Relaxed structures: Sn8Ge2S9Se

One point defect at a time was put into Sn8Ge2S9Se: S vacancy (site 9 of 9); Sn vacancy (site 3 of 8). The perfect cell has 40 atoms. Its lattice was held, and the atoms relaxed.

A neutral S vacancy (site 9 of 9) in Sn8Ge2S9Se (P1), 40-atom cell, relaxed in PBEsol:
39
Lattice="-0.0004 -7.999 0.0046 -0.4822 -4.0036 7.0076 -16.4868 -2.0005 0.0277" pbc="T T T"
Ge -0.029 -7.97 0.109
Ge -0.138 -3.877 0.089
S -11.743 -6.075 0.277
S -11.779 -1.97 0.329
Sn -6.513 -6.022 0.738
Sn -6.546 -2.011 0.787
S -1.666 -5.993 1.126
S -1.634 -2.028 1.075
Sn -13.391 -7.97 1.372
Sn -13.401 -3.945 1.415
S -8.378 -8.056 1.828
S -8.115 -4.047 1.82
Sn -3.367 -3.98 2.149
Sn -3.232 -7.959 2.237
S -15.287 -10.126 2.336
S -15.481 -5.897 2.391
Sn -10.054 -9.995 2.856
Sn -10.069 -6.019 2.858
S -5.157 -10.023 3.17
S -5.098 -6.028 3.178
Ge -0.303 -1.899 3.249
Ge -0.372 -5.764 3.45
S -11.713 -8.054 3.928
S -11.887 -4.037 3.941
Sn -6.84 -8.008 4.248
Sn -6.769 -4.012 4.243
S -1.878 -4.093 4.481
Sn -13.578 -9.992 4.914
Sn -13.6 -5.961 4.918
S -8.678 -6.048 5.221
S -8.644 -10.01 5.264
Sn -3.436 -6.064 5.538
Sn -3.466 -9.907 5.689
Se -15.446 -12.031 6.002
Se -15.518 -8.018 6.012
Sn -10.352 -11.997 6.331
Sn -10.311 -8.014 6.297
S -4.873 -12.022 6.72
S -5.351 -8.088 6.678

A neutral Sn vacancy (site 3 of 8) in Sn8Ge2S9Se (P1), 40-atom cell, relaxed in PBEsol:
39
Lattice="-0.0004 -7.999 0.0046 -0.4822 -4.0036 7.0076 -16.4868 -2.0005 0.0277" pbc="T T T"
Ge -16.467 -10.012 0.178
Ge -16.419 -5.998 0.215
S -11.711 -6.049 0.288
S -11.604 -1.989 0.313
Sn -6.558 -5.967 0.691
S -1.656 -2.001 1.149
S -1.633 -6.012 1.225
Sn -13.337 -7.931 1.426
Sn -13.394 -3.999 1.455
S -8.423 -7.993 1.805
S -8.354 -4.055 1.77
Sn -3.367 -8.015 2.113
Sn -3.351 -3.99 2.141
S -15.248 -10.092 2.376
S -15.156 -5.962 2.356
Sn -9.973 -9.987 2.798
Sn -10.001 -6.006 2.813
S -5.137 -6.007 3.206
S -5.093 -10.027 3.287
Ge -0.295 -9.802 3.368
Ge -0.461 -5.974 3.466
S -11.841 -8.061 3.922
S -11.894 -3.991 3.957
Sn -6.801 -8.02 4.236
Sn -6.791 -3.986 4.215
S -1.825 -7.922 4.366
S -1.901 -4.159 4.457
Sn -13.51 -10.004 4.945
Sn -13.487 -5.999 4.949
S -8.659 -6.028 5.183
S -8.589 -10.007 5.262
Sn -3.673 -9.989 5.612
Sn -3.602 -5.942 5.609
Se -15.459 -12.034 6.029
Se -15.456 -8.002 6.064
Sn -10.274 -12.034 6.347
Sn -10.238 -7.951 6.327
S -5.311 -11.941 6.552
S -5.378 -8.13 6.602
